Relaxed structures: Cs3ErBr6

In Cs3ErBr6, every Er atom was replaced by La, Ho or Lu. Each began in the structure of Cs3ErBr6, and the atoms and the lattice relaxed within its symmetry.

Cs3ErBr6 (Fm-3m), spin-polarized, unstable to distortion according to a learned potential, relaxed in PBEsol (VASP):
{"group": "Fm-3m", "cell": {"a": 12.137}, "sites": [["Br", "24e", 0, 0, 0.226], ["Cs", "4b", 0, 0, 0.5], ["Cs", "8c", 0.25, 0.25, 0.25], ["Er", "4a", 0, 0, 0]]}

Cs3LaBr6 (Fm-3m), held on the lattice of Cs3ErBr6, relaxed in PBEsol (VASP):
{"group": "Fm-3m", "cell": {"a": 12.136}, "sites": [["Br", "24e", 0, 0, 0.2348], ["Cs", "4b", 0, 0, 0.5], ["Cs", "8c", 0.25, 0.25, 0.25], ["La", "4a", 0, 0, 0]]}
